Crystal record: NiRu6Al (P4/mmm)

This crystal was modelled from NiCu6Al (P4/mmm; itself made from Cu3Al by substitution) by replacing Cu by Ru.

Method
The geometry is from r2SCAN (our DFT code, 500 eV cutoff) under symmetry constraints. Values from the hybrid HSE06 (our DFT code), PBEsol (our DFT code) and the machine-learned potential MACE-MPA-0 follow a separate relaxation.

Computing times, on virtual CPUs of a shared Intel Xeon server
Method | k-points | One run
r2SCAN (our DFT code) | 11×11×6 | 2.5 min on 1 CPU
PBEsol (our DFT code) | 11×11×6 | 84 s on 1 CPU
mBEEF (VASP) | 11×11×6 | not given
r2SCAN+rVV10 (our DFT code) | 11×11×6 | 91 s on 1 CPU
HSE06 (our DFT code) | 9×9×5 | 1.7 min on 8 CPUs
MACE-MPA-0 | n/a | under 1 s on 1 CPU
One run is the wall time to compute the 8-atom cell from scratch, at fixed geometry with those k-points, plus any analysis of its bands, orbitals and charges, which differs between methods.

The properties listed below are for a state with no moment on Ni. HSE06 tends to make a metal's bands too wide and its moments too large, so a GGA is often nearer to measurement. The density of states is a broadened average over interpolated bands, and can be 20% or more from the value at the Fermi level itself.

Structure
The crystal is tetragonal (P4/mmm). Its primitive cell in POSCAR format:
NiRu6Al
1.0
3.6875 0 0
0 3.6875 0
0 0 7.7884
Al Ni Ru
1 1 6
Direct
0.5 0.5 0.5
0 0 0
0 0 0.5
0 0.5 0.2419
0 0.5 0.7581
0.5 0.5 0
0.5 0 0.7581
0.5 0 0.2419

Properties
Property | r2SCAN | HSE06 | PBEsol | MACE-MPA-0
Formation energy (eV/atom) | 0.015 | 0.040 | 0.023 | −0.003
Volume per atom (Å³) | 13.24 | 13.00 | 13.09 | 13.62
Bulk modulus (GPa) | 283 | n/a | 289 | 264
Density of states at E_F (states/eV per atom) | 1.20 | 0.86 | 1.25 | n/a
Shear modulus (GPa) | 122 | n/a | 125 | 109
Debye temperature from elasticity (K) | 473 | n/a | 477 | 448
Highest phonon at Γ (cm⁻¹) | n/a | n/a | 319 | 259

It has no band gap in r2SCAN, and the states at the Fermi level are mainly Ru d. It has none in HSE06 either.

Stability
At 0 K, PBEsol finds no imaginary vibration at the zone centre.